Relaxed structures: TiBi4

In TiBi4, every Bi atom was replaced by P, As, Sn or Sb. Each began in the structure of TiBi4, and the atoms and the lattice relaxed within its symmetry.

TiBi4 (Ibam), relaxed in rVV10 (our DFT code):
{"group": "Ibam", "cell": {"a": 7.415, "b": 13.704, "c": 5.908}, "sites": [["Bi", "8j", 0.1546, 0.1678, 0.5], ["Bi", "8j", 0.1726, 0.4189, 0.5], ["Ti", "4a", 0, 0, 0.25]]}

TiBi4 (Ibam), relaxed in BEEF-vdW (VASP):
{"group": "Ibam", "cell": {"a": 7.463, "b": 13.785, "c": 5.913}, "sites": [["Bi", "8j", 0.1529, 0.1663, 0.5], ["Bi", "8j", 0.1757, 0.4206, 0.5], ["Ti", "4a", 0, 0, 0.25]]}

TiBi4 (Ibam), relaxed in HSE06+D3(BJ) (our DFT code):
{"group": "Ibam", "cell": {"a": 6.992, "b": 13.208, "c": 5.657}, "sites": [["Bi", "8j", 0.1575, 0.1716, 0.5], ["Bi", "8j", 0.1648, 0.4177, 0.5], ["Ti", "4a", 0, 0, 0.25]]}

TiBi4 (Ibam), relaxed in LDA (CP2K):
{"group": "Ibam", "cell": {"a": 7.152, "b": 13.278, "c": 5.774}, "sites": [["Bi", "8j", 0.1554, 0.1683, 0.5], ["Bi", "8j", 0.1708, 0.4183, 0.5], ["Ti", "4a", 0, 0, 0.25]]}

TiP4 (Cmmm), relaxed in rVV10 (our DFT code):
{"group": "Cmmm", "cell": {"a": 5.111, "b": 10.308, "c": 3.201}, "sites": [["P", "8p", 0.2187, 0.3577, 0], ["Ti", "2d", 0, 0, 0.5]]}

TiP4 (Cmmm), relaxed in HSE06+D3(BJ) (our DFT code):
{"group": "Cmmm", "cell": {"a": 4.973, "b": 10.022, "c": 3.034}, "sites": [["P", "8p", 0.2191, 0.3581, 0], ["Ti", "2d", 0, 0, 0.5]]}

TiAs4 (Cmmm), relaxed in r2SCAN+D3(BJ) (our DFT code):
{"group": "Cmmm", "cell": {"a": 5.403, "b": 10.837, "c": 3.319}, "sites": [["As", "8p", 0.2287, 0.3648, 0], ["Ti", "2d", 0, 0, 0.5]]}

TiAs4 (Cmmm), relaxed in rVV10 (our DFT code):
{"group": "Cmmm", "cell": {"a": 5.539, "b": 11.106, "c": 3.417}, "sites": [["As", "8p", 0.2314, 0.3668, 0], ["Ti", "2d", 0, 0, 0.5]]}

TiAs4 (Cmmm), relaxed in HSE06+D3(BJ) (our DFT code):
{"group": "Cmmm", "cell": {"a": 5.346, "b": 10.729, "c": 3.207}, "sites": [["As", "8p", 0.2276, 0.3642, 0], ["Ti", "2d", 0, 0, 0.5]]}

TiSn4 (Cmmm), relaxed in r2SCAN+D3(BJ) (our DFT code):
{"group": "Cmmm", "cell": {"a": 6.378, "b": 12.712, "c": 3.067}, "sites": [["Sn", "8p", 0.2272, 0.3641, 0], ["Ti", "2d", 0, 0, 0.5]]}

TiSn4 (Cmmm), relaxed in rVV10 (our DFT code):
{"group": "Cmmm", "cell": {"a": 6.501, "b": 13.006, "c": 3.138}, "sites": [["Sn", "8p", 0.2297, 0.3647, 0], ["Ti", "2d", 0, 0, 0.5]]}

TiSn4 (Cmmm), relaxed in HSE06+D3(BJ) (our DFT code):
{"group": "Cmmm", "cell": {"a": 6.295, "b": 12.483, "c": 3.021}, "sites": [["Sn", "8p", 0.2259, 0.3643, 0], ["Ti", "2d", 0, 0, 0.5]]}

TiSb4 (Ibam), unstable to distortion according to a learned potential, relaxed in rVV10 (our DFT code):
{"group": "Ibam", "cell": {"a": 7.06, "b": 12.986, "c": 5.816}, "sites": [["Sb", "8j", 0.1628, 0.1675, 0.5], ["Sb", "8j", 0.1701, 0.4163, 0.5], ["Ti", "4a", 0, 0, 0.25]]}

TiSb4 (Ibam), unstable to distortion according to a learned potential, relaxed in BEEF-vdW (VASP):
{"group": "Ibam", "cell": {"a": 7.001, "b": 12.953, "c": 5.776}, "sites": [["Sb", "8j", 0.1622, 0.1677, 0.5], ["Sb", "8j", 0.17, 0.4174, 0.5], ["Ti", "4a", 0, 0, 0.25]]}

TiSb4 (Ibam), unstable to distortion according to a learned potential, relaxed in HSE06+D3(BJ) (our DFT code):
{"group": "Ibam", "cell": {"a": 6.599, "b": 12.375, "c": 5.593}, "sites": [["Sb", "8j", 0.1609, 0.4135, 0.5], ["Sb", "8j", 0.1719, 0.1719, 0.5], ["Ti", "4a", 0, 0, 0.25]]}

TiSb4 (Ibam), unstable to distortion according to a learned potential, relaxed in LDA (CP2K):
{"group": "Ibam", "cell": {"a": 6.777, "b": 12.585, "c": 5.678}, "sites": [["Sb", "8j", 0.1655, 0.1691, 0.5], ["Sb", "8j", 0.1665, 0.4149, 0.5], ["Ti", "4a", 0, 0, 0.25]]}

TiSb4 (Ibam), held on the lattice of TiBi4, relaxed in r2SCAN+D3(BJ) (our DFT code):
{"group": "Ibam", "cell": {"a": 7.259, "b": 13.4, "c": 5.814}, "sites": [["Sb", "8j", 0.1683, 0.1581, 0.5], ["Sb", "8j", 0.1815, 0.418, 0.5], ["Ti", "4a", 0, 0, 0.25]]}

TiSb4 (Ibam), held on the lattice of TiBi4, relaxed in rVV10 (our DFT code):
{"group": "Ibam", "cell": {"a": 7.42, "b": 13.702, "c": 5.906}, "sites": [["Sb", "8j", 0.1655, 0.1573, 0.5], ["Sb", "8j", 0.1834, 0.4193, 0.5], ["Ti", "4a", 0, 0, 0.25]]}

TiSb4 (Ibam), held on the lattice of TiBi4, relaxed in HSE06+D3(BJ) (our DFT code):
{"group": "Ibam", "cell": {"a": 6.992, "b": 13.207, "c": 5.656}, "sites": [["Sb", "8j", 0.1638, 0.1651, 0.5], ["Sb", "8j", 0.1706, 0.4176, 0.5], ["Ti", "4a", 0, 0, 0.25]]}
